Relaxed structures: Sb2SeTe2

In Sb2SeTe2, a fraction x of the Sb atoms was replaced by Bi. Every composition used one cell of 10 atoms with 4 of these sites, and the atoms and the lattice relaxed.

Sb2SeTe2 (C2/m), relaxed in r2SCAN+D3(BJ) (our DFT code):
{"group": "C2/m", "cell": {"a": 7.27, "b": 4.194, "c": 10.431, "beta": 103.43}, "sites": [["Sb", "4i", 0.1077, 0.5, 0.8244], ["Se", "2a", 0, 0, 0], ["Te", "4i", 0.2179, 0, 0.6541]]}

Sb2SeTe2 (C2/m), relaxed in rVV10 (our DFT code):
{"group": "C2/m", "cell": {"a": 7.446, "b": 4.296, "c": 10.369, "beta": 103.81}, "sites": [["Sb", "4i", 0.1063, 0.5, 0.819], ["Se", "2a", 0, 0, 0], ["Te", "4i", 0.2152, 0, 0.6448]]}

Sb2SeTe2 (C2/m), relaxed in PBEsol+D3(BJ) (VASP):
{"group": "C2/m", "cell": {"a": 7.16, "b": 4.128, "c": 9.844, "beta": 104.01}, "sites": [["Sb", "4i", 0.1062, 0.5, 0.8182], ["Se", "2a", 0, 0, 0], ["Te", "4i", 0.212, 0, 0.6353]]}

Sb2SeTe2 (C2/m), relaxed in vdW-DF3-opt1 (Quantum ESPRESSO):
{"group": "C2/m", "cell": {"a": 7.298, "b": 4.21, "c": 10.153, "beta": 103.82}, "sites": [["Sb", "4i", 0.1065, 0.5, 0.8197], ["Se", "2a", 0, 0, 0], ["Te", "4i", 0.2145, 0, 0.6427]]}

Sb2SeTe2 (C2/m), relaxed in HSE06+D3(BJ) (our DFT code):
{"group": "C2/m", "cell": {"a": 7.147, "b": 4.124, "c": 10.038, "beta": 103.74}, "sites": [["Sb", "4i", 0.1065, 0.5, 0.82], ["Se", "2a", 0, 0, 0], ["Te", "4i", 0.2143, 0, 0.6429]]}

Sb2SeTe2 (C2/m), relaxed in optB88-vdW (CP2K):
{"group": "C2/m", "cell": {"a": 7.447, "b": 4.297, "c": 10.517, "beta": 103.63}, "sites": [["Sb", "4i", 0.1071, 0.5, 0.8215], ["Se", "2a", 0, 0, 0], ["Te", "4i", 0.2164, 0, 0.6488]]}

BiSb3Se2Te4 (Pm), relaxed in r2SCAN+D3(BJ) (our DFT code):
{"group": "Pm", "cell": {"a": 7.319, "b": 4.221, "c": 10.476, "beta": 103.43}, "sites": [["Bi", "1a", 0.39, 0, 0.1732], ["Sb", "1a", 0.6056, 0, 0.8186], ["Sb", "1b", 0.1096, 0.5, 0.8271], ["Sb", "1b", 0.8967, 0.5, 0.18], ["Se", "1a", 0.9986, 0, 0.9991], ["Se", "1b", 0.4981, 0.5, 0.9953], ["Te", "1a", 0.2176, 0, 0.6564], ["Te", "1a", 0.7897, 0, 0.3477], ["Te", "1b", 0.2758, 0.5, 0.3498], ["Te", "1b", 0.7182, 0.5, 0.6528]]}

BiSb3Se2Te4 (Pm), relaxed in rVV10 (our DFT code):
{"group": "Pm", "cell": {"a": 7.491, "b": 4.321, "c": 10.399, "beta": 103.83}, "sites": [["Bi", "1a", 0.3916, 0, 0.1784], ["Sb", "1a", 0.6046, 0, 0.814], ["Sb", "1b", 0.1077, 0.5, 0.8213], ["Sb", "1b", 0.8974, 0.5, 0.1849], ["Se", "1a", 0.9981, 0, 0.9991], ["Se", "1b", 0.4991, 0.5, 0.996], ["Te", "1a", 0.2149, 0, 0.6471], ["Te", "1a", 0.7912, 0, 0.3569], ["Te", "1b", 0.2796, 0.5, 0.359], ["Te", "1b", 0.7157, 0.5, 0.6434]]}

BiSb3Se2Te4 (Pm), relaxed in PBEsol+D3(BJ) (VASP):
{"group": "Pm", "cell": {"a": 7.207, "b": 4.154, "c": 9.879, "beta": 104.08}, "sites": [["Bi", "1a", 0.393, 0, 0.1814], ["Sb", "1a", 0.6051, 0, 0.8135], ["Sb", "1b", 0.1059, 0.5, 0.8199], ["Sb", "1b", 0.8957, 0.5, 0.1835], ["Se", "1a", 0.9952, 0, 0.9986], ["Se", "1b", 0.5027, 0.5, 0.9953], ["Te", "1a", 0.2111, 0, 0.6384], ["Te", "1a", 0.7955, 0, 0.3661], ["Te", "1b", 0.2827, 0.5, 0.3698], ["Te", "1b", 0.7132, 0.5, 0.6335]]}

BiSb3Se2Te4 (Pm), relaxed in HSE06+D3(BJ) (our DFT code):
{"group": "Pm", "cell": {"a": 7.205, "b": 4.153, "c": 10.041, "beta": 103.86}, "sites": [["Bi", "1a", 0.3917, 0, 0.1787], ["Sb", "1a", 0.6049, 0, 0.8141], ["Sb", "1b", 0.1073, 0.5, 0.8214], ["Sb", "1b", 0.8971, 0.5, 0.1838], ["Se", "1a", 0.9968, 0, 0.9989], ["Se", "1b", 0.5003, 0.5, 0.9953], ["Te", "1a", 0.2136, 0, 0.645], ["Te", "1a", 0.7935, 0, 0.3596], ["Te", "1b", 0.2802, 0.5, 0.3626], ["Te", "1b", 0.7145, 0.5, 0.6406]]}

BiSbSeTe2 (P2/m), relaxed in PBEsol+D3(BJ) (VASP):
{"group": "P2/m", "cell": {"a": 7.259, "b": 4.178, "c": 9.913, "beta": 104.16}, "sites": [["Bi", "2m", 0.3935, 0, 0.186], ["Sb", "2n", 0.1044, 0.5, 0.8183], ["Se", "1a", 0, 0, 0], ["Se", "1e", 0.5, 0.5, 0], ["Te", "2m", 0.204, 0, 0.6373], ["Te", "2n", 0.2809, 0.5, 0.3712]]}

BiSbSeTe2 (P2/m), relaxed in vdW-DF3-opt1 (Quantum ESPRESSO):
{"group": "P2/m", "cell": {"a": 7.391, "b": 4.259, "c": 10.218, "beta": 103.94}, "sites": [["Bi", "2m", 0.3927, 0, 0.183], ["Sb", "2n", 0.1047, 0.5, 0.8189], ["Se", "1a", 0, 0, 0], ["Se", "1e", 0.5, 0.5, 0], ["Te", "2m", 0.2074, 0, 0.644], ["Te", "2n", 0.279, 0.5, 0.3623]]}

BiSbSeTe2 (P2/m), relaxed in HSE06+D3(BJ) (our DFT code):
{"group": "P2/m", "cell": {"a": 7.259, "b": 4.181, "c": 10.059, "beta": 104.0}, "sites": [["Bi", "2m", 0.3927, 0, 0.1837], ["Sb", "2n", 0.1037, 0.5, 0.8179], ["Se", "1a", 0, 0, 0], ["Se", "1e", 0.5, 0.5, 0], ["Te", "2m", 0.206, 0, 0.6431], ["Te", "2n", 0.2795, 0.5, 0.3641]]}

BiSbSeTe2 (P2/m), relaxed in optB88-vdW (CP2K):
{"group": "P2/m", "cell": {"a": 7.539, "b": 4.347, "c": 10.591, "beta": 103.71}, "sites": [["Bi", "2m", 0.3919, 0, 0.1802], ["Sb", "2n", 0.1047, 0.5, 0.8198], ["Se", "1a", 0, 0, 0], ["Se", "1e", 0.5, 0.5, 0], ["Te", "2m", 0.21, 0, 0.6496], ["Te", "2n", 0.2778, 0.5, 0.3553]]}

Bi3SbSe2Te4 (Pm), relaxed in rVV10 (our DFT code):
{"group": "Pm", "cell": {"a": 7.574, "b": 4.369, "c": 10.464, "beta": 103.9}, "sites": [["Bi", "1a", 0.6067, 0, 0.8199], ["Bi", "1b", 0.105, 0.5, 0.8142], ["Bi", "1b", 0.8923, 0.5, 0.1809], ["Sb", "1a", 0.398, 0, 0.1869], ["Se", "1a", 0.0007, 0, 0.0007], ["Se", "1b", 0.4997, 0.5, 0.0033], ["Te", "1a", 0.2142, 0, 0.6386], ["Te", "1a", 0.779, 0, 0.3577], ["Te", "1b", 0.291, 0.5, 0.3556], ["Te", "1b", 0.7133, 0.5, 0.6421]]}

Bi3SbSe2Te4 (Pm), relaxed in PBEsol+D3(BJ) (VASP):
{"group": "Pm", "cell": {"a": 7.295, "b": 4.207, "c": 9.947, "beta": 104.12}, "sites": [["Bi", "1a", 0.6056, 0, 0.8188], ["Bi", "1b", 0.1052, 0.5, 0.8123], ["Bi", "1b", 0.8939, 0.5, 0.1842], ["Sb", "1a", 0.3967, 0, 0.1866], ["Se", "1a", 0.0043, 0, 0.0013], ["Se", "1b", 0.4973, 0.5, 0.0047], ["Te", "1a", 0.2113, 0, 0.6271], ["Te", "1a", 0.7819, 0, 0.368], ["Te", "1b", 0.2947, 0.5, 0.3647], ["Te", "1b", 0.7091, 0.5, 0.6324]]}

Bi3SbSe2Te4 (Pm), relaxed in HSE06+D3(BJ) (our DFT code):
{"group": "Pm", "cell": {"a": 7.298, "b": 4.209, "c": 10.098, "beta": 103.96}, "sites": [["Bi", "1a", 0.6062, 0, 0.8199], ["Bi", "1b", 0.1049, 0.5, 0.8134], ["Bi", "1b", 0.8927, 0.5, 0.1818], ["Sb", "1a", 0.3982, 0, 0.1872], ["Se", "1a", 0.0021, 0, 0.001], ["Se", "1b", 0.4988, 0.5, 0.0042], ["Te", "1a", 0.2127, 0, 0.6343], ["Te", "1a", 0.7799, 0, 0.3612], ["Te", "1b", 0.2932, 0.5, 0.3584], ["Te", "1b", 0.7114, 0.5, 0.6387]]}

Bi2SeTe2 (C2/m), relaxed in PBEsol+D3(BJ) (VASP):
{"group": "C2/m", "cell": {"a": 7.337, "b": 4.234, "c": 9.979, "beta": 104.14}, "sites": [["Bi", "4i", 0.1049, 0.5, 0.8142], ["Se", "2a", 0, 0, 0], ["Te", "4i", 0.2107, 0, 0.6307]]}

Bi2SeTe2 (C2/m), relaxed in vdW-DF3-opt1 (Quantum ESPRESSO):
{"group": "C2/m", "cell": {"a": 7.461, "b": 4.307, "c": 10.305, "beta": 103.9}, "sites": [["Bi", "4i", 0.1058, 0.5, 0.8166], ["Se", "2a", 0, 0, 0], ["Te", "4i", 0.2137, 0, 0.6394]]}

Bi2SeTe2 (C2/m), relaxed in optB88-vdW (CP2K):
{"group": "C2/m", "cell": {"a": 7.618, "b": 4.398, "c": 10.657, "beta": 103.72}, "sites": [["Bi", "4i", 0.1062, 0.5, 0.8183], ["Se", "2a", 0, 0, 0], ["Te", "4i", 0.2157, 0, 0.6455]]}
